Relaxed structures: InGaSSe

Sheets with different numbers of (0001) layers were taken from layered InGaSSe, stacked as in the bulk. Each sheet stands free in vacuum, and its atoms and in-plane lattice relaxed.

InGaSSe (P3m1), relaxed in PBE+D3(BJ) (VASP):
{"group": "P3m1", "cell": {"a": 3.81, "c": 16.136}, "sites": [["Ga", "1a", 0, 0, 0.6651], ["Ga", "1c", "2/3", "1/3", 0.3402], ["In", "1a", 0, 0, 0.8277], ["In", "1c", "2/3", "1/3", 0.1776], ["S", "1a", 0, 0, 0.4021], ["S", "1c", "2/3", "1/3", 0.9038], ["Se", "1a", 0, 0, 0.0906], ["Se", "1c", "2/3", "1/3", 0.5929]]}

A sheet of InGaSSe (P3m1), 1 layer, relaxed in PBE+D3(BJ) (VASP):
4
Lattice="3.797 0 0 -1.8985 3.2883 0 0 0 18.0259" pbc="T T F"
Se 1.899 1.096 6.485
In 0 2.192 7.905
Ga 0 2.192 10.53
S 1.899 1.096 11.538

A sheet of InGaSSe (P3m1), 2 layers, relaxed in PBE+D3(BJ) (VASP):
8
Lattice="3.8084 0 0 -1.9042 3.2982 0 0 0 26.1217" pbc="T T F"
Se 1.904 1.099 6.482
In 0 2.199 7.895
Ga 0 2.199 10.52
S 1.904 1.099 11.517
Se 0 2.199 14.611
Ga 1.904 1.099 15.781
In 1.904 1.099 18.407
S 0 2.199 19.636

A sheet of InGaSSe (P3m1), 4 layers, relaxed in PBE+D3(BJ) (VASP):
16
Lattice="3.8096 0 0 -1.9048 3.2992 0 0 0 42.2563" pbc="T T F"
Se 1.905 1.1 6.493
In 0 2.199 7.906
Ga 0 2.199 10.53
S 1.905 1.1 11.527
Se 0 2.199 14.611
Ga 1.905 1.1 15.779
In 1.905 1.1 18.403
S 0 2.199 19.626
Se 1.905 1.1 22.626
In 0 2.199 24.034
Ga 0 2.199 26.657
S 1.905 1.1 27.651
Se 0 2.199 30.736
Ga 1.905 1.1 31.905
In 1.905 1.1 34.531
S 0 2.199 35.759
